Computed properties of In6Al2Sb5As3 (Cm)

This crystal was modelled from In6Al2P5As3 (Cm; itself made from InP by substitution) by replacing P by Sb.

Method
We optimised the atoms and lattice with plane-wave r2SCAN in our DFT code, keeping the symmetry. For comparison we relaxed it with the hybrid HSE06 (our DFT code) and PBEsol (our DFT code).

Computing times, on virtual CPUs of a shared AMD EPYC server
Method | k-points | One run
r2SCAN (our DFT code) | 6×6×2 | 2.7 min on 2 CPUs
PBEsol (our DFT code) | 6×6×2 | 1.7 min on 2 CPUs
r2SCAN+SOC (our DFT code) | 6×6×2 | 2.5 min on 8 CPUs
r2SCANh (VASP) | 4×4×1 | not given
HSE06 (our DFT code) | 6×6×2 | 2.7 min on 8 CPUs
One run is the wall time to compute the 16-atom cell from scratch, at fixed geometry with those k-points, plus any analysis of its bands, orbitals and charges, which differs between methods.

Spin-orbit coupling is left out of the properties listed below, though the crystal holds Sb.

Structure
The crystal is monoclinic (Cm). Its primitive cell in fractional coordinates:
a, b, c = 7.67, 7.67, 15.411 Å; α, β, γ = 99.43°, 99.43°, 33.76°
Al 0.5024 0.5024 0.7366
Al 0.7454 0.7454 0.621
Sb 0.3148 0.3148 0.7071
Sb 0.3122 0.3122 0.2231
Sb 0.5582 0.5582 0.0876
Sb 0.0548 0.0548 0.8285
Sb 0.0661 0.0661 0.3565
As 0.8148 0.8148 0.4843
As 0.8056 0.8056 0.9621
As 0.5712 0.5712 0.6012
In 0.9874 0.9874 0.9892
In 0 0 0.5177
In 0.2602 0.2602 0.3923
In 0.5051 0.5051 0.2536
In 0.7518 0.7518 0.1178
In 0.2502 0.2502 0.8715

Properties
Property | r2SCAN | HSE06 | PBEsol
Band gap (eV) | 0.27 | 0.53 | 0.00
Formation energy (eV/atom) | −0.304 | −0.289 | −0.131
Volume per atom (Å³) | 31.02 | 30.94 | 30.64
Harmonic-mean electron mass (m_e) | n/a | 0.041 | n/a
Harmonic-mean hole mass (m_e) | n/a | 0.10 | n/a

The r2SCAN gap is so narrow that the bands may be crossed or inverted.

Stability
At 0 K, r2SCAN finds no imaginary vibration at the zone centre.